Relaxed structures from a DFT study of interstitial F in InSe (R3m)

They can include metastable forms and reference structures, such as a clean host or a free molecule. Learned potentials proposed many of the starting structures, and made any amorphous part.

A periodic cell (FIn24Se24, charge +1), relaxed in DD-RSH-CAM:
49
Lattice="-8.0384 2.3205 -8.4174 -2.0096 -8.1217 -8.4174 -10.048 1.1602 8.4174" pbc="T T T"
In -10.055 -5.823 -14.137
Se -10.043 -3.482 -12.936
Se -8.287 -2.308 -9.934
Se -9.367 -4.418 -9.792
Se -5.96 -5.802 -9.707
Se -12.179 -2.224 -9.746
In -16.065 -4.706 -8.547
In -11.944 -4.577 -8.514
In -10.183 -1.093 -8.483
In -6.027 -1.293 -8.434
In -7.582 -4.737 -7.989
In -16.071 -4.646 -5.74
In -12.018 -4.626 -5.715
In -4.015 -4.617 -5.704
In -14.091 -1.15 -5.678
In -10.066 -1.156 -5.677
In -6.055 -1.174 -5.617
In -12.051 2.315 -5.615
In -7.946 -4.642 -5.223
Se -14.039 -5.792 -4.49
Se -10.082 -5.84 -4.35
Se -16.073 -2.352 -4.431
Se -12.068 -2.324 -4.439
Se -4.008 -2.309 -4.432
Se -14.048 1.141 -4.358
Se -10.021 1.147 -4.406
Se -6.019 1.175 -4.449
Se -5.863 -5.856 -4.262
Se -8.068 -2.229 -4.294
Se -12.032 -4.717 -1.368
Se -8.056 -4.681 -1.361
Se -10.102 -1.257 -1.362
Se -14.078 -1.198 -1.337
Se -2.08 -1.127 -1.341
Se -6.107 -1.049 -1.294
Se -16.121 2.172 -1.32
Se -11.973 2.326 -1.326
F -8.753 1.704 -0.6
In -10.063 -3.561 -0.088
In -13.964 -3.513 -0.078
In -6.126 -3.419 -0.067
In -12.045 -0.004 -0.096
In -4.044 0.005 -0.008
In -8.191 -0.204 0.053
In -10.019 -3.499 2.701
In -12.041 -0.009 2.707
In -8.038 -0.049 2.838
Se -10.078 -1.211 4.021
In -10.067 1.098 8.328
